Relaxed structures: Zr2TiN2

Films of Zr2TiN2 with (010) faces were cut to different thicknesses. Each has the bulk's composition, and bare surfaces. Indices refer to the conventional cell of the ordered crystal (C2/m). The in-plane lattice was held at the bulk's, and all atoms relaxed.

The (010) surface of Zr2TiN2 (C2/m), 4.6 Å film, relaxed in r2SCAN:
20
Lattice="9.4979 0.048 0 -1.3733 6.0609 0 0 0 15.3104" pbc="T T F"
N 9.102 1.595 6.4
N 2.546 2.527 6.432
N 5.578 3.582 6.432
N -0.978 4.514 6.4
Zr 1.504 0.451 6.569
Zr 4.532 1.604 6.58
Ti 7.47 2.824 6.567
Ti 0.655 3.285 6.567
Zr 3.592 4.505 6.58
Zr 6.62 5.658 6.569
Ti 6.09 0.278 8.743
Zr 9.028 1.498 8.73
Zr 2.558 2.604 8.741
Zr 5.566 3.505 8.741
Zr -0.904 4.611 8.73
Ti 2.034 5.831 8.743
N 1.516 0.527 8.879
N 4.458 1.507 8.91
N 3.667 4.601 8.91
N 6.609 5.582 8.879

The (010) surface of Zr2TiN2 (C2/m), 4.6 Å film, relaxed in PBEsol:
20
Lattice="9.4872 0.0001 0 -1.4022 6.0283 0 0 0 15.3104" pbc="T T F"
N 9.082 1.542 6.426
N 2.53 2.499 6.439
N 5.555 3.53 6.439
N -0.997 4.486 6.426
Zr 1.485 0.457 6.584
Zr 4.512 1.583 6.588
Ti 7.447 2.755 6.598
Ti 0.638 3.273 6.598
Zr 3.573 4.446 6.588
Zr 6.6 5.572 6.584
Ti 6.083 0.259 8.713
Zr 9.018 1.432 8.722
Zr 2.557 2.558 8.727
Zr 5.528 3.471 8.727
Zr -0.933 4.597 8.722
Ti 2.002 5.769 8.713
N 1.512 0.516 8.871
N 4.448 1.472 8.884
N 3.637 4.557 8.884
N 6.573 5.513 8.871

The (010) surface of Zr2TiN2 (C2/m), 6.9 Å film, relaxed in r2SCAN:
30
Lattice="9.4979 0.048 0 -1.3733 6.0609 0 0 0 17.6209" pbc="T T F"
N 9.104 1.592 6.387
N 2.551 2.52 6.418
N 5.574 3.589 6.418
N -0.979 4.517 6.387
Ti 7.467 2.822 6.487
Ti 0.658 3.287 6.487
Zr 1.508 0.437 6.591
Zr 4.552 1.609 6.583
Zr 3.572 4.5 6.583
Zr 6.617 5.672 6.591
Ti 6.082 0.306 8.81
N 1.499 0.504 8.81
N 4.458 1.55 8.81
Zr 8.977 1.577 8.81
Zr 2.469 2.62 8.81
Zr 5.656 3.489 8.81
Zr -0.853 4.532 8.81
N 3.666 4.559 8.81
N 6.626 5.605 8.81
Ti 2.042 5.803 8.81
Zr 1.508 0.437 11.03
Zr 4.552 1.609 11.038
Zr 3.572 4.5 11.038
Zr 6.617 5.672 11.03
Ti 7.467 2.822 11.134
Ti 0.658 3.287 11.134
N 9.104 1.592 11.234
N 2.551 2.52 11.203
N 5.574 3.589 11.203
N -0.979 4.517 11.234

The (010) surface of Zr2TiN2 (C2/m), 6.9 Å film, relaxed in PBEsol:
30
Lattice="9.4872 0.0001 0 -1.4022 6.0283 0 0 0 17.6209" pbc="T T F"
N 9.084 1.538 6.421
N 2.533 2.493 6.434
N 5.552 3.535 6.434
N -0.999 4.49 6.421
Ti 7.446 2.755 6.529
Ti 0.639 3.273 6.529
Zr 1.49 0.446 6.616
Zr 4.53 1.589 6.611
Zr 3.555 4.439 6.611
Zr 6.595 5.583 6.616
Ti 6.082 0.296 8.81
N 1.498 0.487 8.81
N 4.449 1.506 8.81
Zr 8.982 1.506 8.81
Zr 2.483 2.564 8.81
Zr 5.602 3.464 8.81
Zr -0.897 4.523 8.81
N 3.636 4.523 8.81
N 6.587 5.541 8.81
Ti 2.003 5.732 8.81
Zr 1.49 0.446 11.005
Zr 4.53 1.589 11.01
Zr 3.555 4.439 11.01
Zr 6.595 5.583 11.005
Ti 7.446 2.755 11.092
Ti 0.639 3.273 11.092
N 9.084 1.538 11.2
N 2.533 2.493 11.186
N 5.552 3.535 11.186
N -0.999 4.49 11.2

The (010) surface of Zr2TiN2 (C2/m), 9.2 Å film, relaxed in r2SCAN:
40
Lattice="9.4979 0.048 0 -1.3733 6.0609 0 0 0 19.9314" pbc="T T F"
N 9.105 1.594 6.392
N 2.546 2.52 6.41
N 5.579 3.588 6.41
N -0.98 4.515 6.392
Zr 4.547 1.613 6.546
Ti 7.468 2.826 6.496
Ti 0.657 3.283 6.496
Zr 3.577 4.496 6.546
Zr 1.507 0.438 6.57
Zr 6.618 5.671 6.57
Ti 6.087 0.3 8.775
N 1.512 0.514 8.794
N 4.458 1.536 8.779
Zr 8.985 1.552 8.821
Zr 2.489 2.625 8.811
Zr 5.636 3.483 8.811
Zr -0.86 4.557 8.821
N 3.666 4.572 8.779
N 6.612 5.595 8.794
Ti 2.038 5.809 8.775
Zr 1.573 0.429 11.121
Zr 4.575 1.55 11.111
N 2.55 2.541 11.137
N 5.574 3.568 11.137
Zr 3.549 4.558 11.111
Zr 6.551 5.68 11.121
N 9.102 1.566 11.153
Ti 7.473 2.802 11.156
Ti 0.651 3.306 11.156
N -0.977 4.543 11.153
Ti 6.093 0.276 13.435
Zr 9.013 1.489 13.385
Zr 2.556 2.616 13.362
Zr 5.569 3.493 13.362
Zr -0.888 4.62 13.385
Ti 2.032 5.833 13.435
N 1.517 0.534 13.521
N 4.455 1.509 13.54
N 3.669 4.6 13.54
N 6.608 5.575 13.521

The (010) surface of Zr2TiN2 (C2/m), 9.2 Å film, relaxed in PBEsol:
40
Lattice="9.4872 0.0001 0 -1.4022 6.0283 0 0 0 19.9314" pbc="T T F"
N 9.085 1.542 6.441
N 2.528 2.494 6.441
N 5.557 3.535 6.441
N -1 4.486 6.441
Zr 1.488 0.446 6.613
Zr 4.523 1.595 6.59
Ti 7.446 2.76 6.558
Ti 0.639 3.268 6.558
Zr 3.562 4.434 6.59
Zr 6.597 5.582 6.613
Ti 6.079 0.288 8.782
N 1.513 0.499 8.814
N 4.448 1.49 8.8
Zr 8.992 1.478 8.83
Zr 2.507 2.565 8.825
Zr 5.578 3.463 8.825
N 3.637 4.539 8.8
Zr -0.907 4.55 8.83
N 6.572 5.529 8.814
Ti 2.005 5.74 8.782
Zr 1.535 0.449 11.106
Zr 4.538 1.536 11.102
N 9.082 1.525 11.131
N 2.529 2.515 11.118
Ti 7.45 2.726 11.149
Ti 0.635 3.302 11.149
N 5.556 3.513 11.118
N -0.997 4.504 11.131
Zr 3.547 4.492 11.102
Zr 6.55 5.579 11.106
Zr 9.007 1.42 13.342
Zr 2.554 2.568 13.318
Zr 5.531 3.46 13.318
Zr -0.922 4.609 13.342
Ti 6.084 0.254 13.374
Ti 2.001 5.774 13.374
N 1.515 0.521 13.49
N 4.445 1.472 13.49
N 3.64 4.556 13.49
N 6.57 5.508 13.49
